SrThBr6 (C2/m)

This crystal was modelled from CaThI6 (C2/m) by replacing I by Br, then replacing Ca by Sr.

Method
The geometry is from r2SCAN+D3(BJ) (our DFT code, 500 eV cutoff) under symmetry constraints. Values from the hybrid HSE06+D3(BJ) (our DFT code) and rVV10 (our DFT code) follow a separate relaxation.

Computing times, on virtual CPUs of a shared AMD EPYC server
Method | k-points | One run
r2SCAN+D3(BJ) (our DFT code) | 4×4×4 | 50 s on 1 CPU
rVV10 (our DFT code) | 4×4×4 | 26 s on 1 CPU
r2SCAN+rVV10 (VASP) | 4×4×4 | not given
TASK (VASP) | 4×4×4 | not given
DD-RSH-CAM (our DFT code) | 2×2×2 | 48 s on 1 CPU
HSE06+D3(BJ) (our DFT code) | 3×3×3 | 51 s on 1 CPU
One run is the wall time to compute the 8-atom cell from scratch, at fixed geometry with those k-points, plus any analysis of its bands, orbitals and charges, which differs between methods. One run of DD-RSH-CAM (our DFT code) leaves out the run for its permittivity. Semilocal runs correct the energies, forces and stresses of HSE06+D3(BJ) (our DFT code) for a coarse k-mesh, and a single run's time leaves them out.

Spin-orbit coupling is left out of the properties listed below, though the crystal holds Th. The formation energy's elemental references include the Br2 molecule. HSE06+D3(BJ) (our DFT code): In tests on layered crystals, this functional made a layer's own lattice about 1% too small, and put the layers about 3% too close. The HSE06+D3(BJ) k-mesh is coarse, which can put its gap about 0.05 eV off.

Structure
The crystal is monoclinic (C2/m). Its primitive cell in fractional coordinates:
a, b, c = 6.938, 6.938, 7.287 Å; α, β, γ = 98.39°, 98.39°, 115.98°
Sr 0 0 0
Br 0.2429 0.2429 0.7254
Br 0.7571 0.7571 0.2746
Br 0.8915 0.5583 0.7446
Br 0.1085 0.4417 0.2554
Br 0.4417 0.1085 0.2554
Br 0.5583 0.8915 0.7446
Th 0.5 0.5 0.5

Sr has 6 Br at 3.03 to 3.05 Å; Th has 6 Br at 2.83 to 2.85 Å.

Properties
Property | r2SCAN+D3(BJ) | HSE06+D3(BJ) | rVV10
Band gap (eV) | 4.30 | 4.96 | 3.63
Formation energy (eV/atom) | −2.316 | n/a | −2.154
Volume per atom (Å³) | 37.89 | 36.28 | 37.45
Bulk modulus (GPa) | n/a | 18 | 18
Harmonic-mean electron mass (m_e) | n/a | 0.972 | n/a
Harmonic-mean hole mass (m_e) | n/a | 1.71 | 1.70

In r2SCAN+D3(BJ) the gap is nearly direct; the valence edge is mainly Br p; the conduction edge is mainly Th f. The hybrid DD-RSH-CAM in our DFT code disagrees on the band gap, giving 6.46 eV.

Stability
At 0 K, r2SCAN+D3(BJ) finds no imaginary vibration at the zone centre.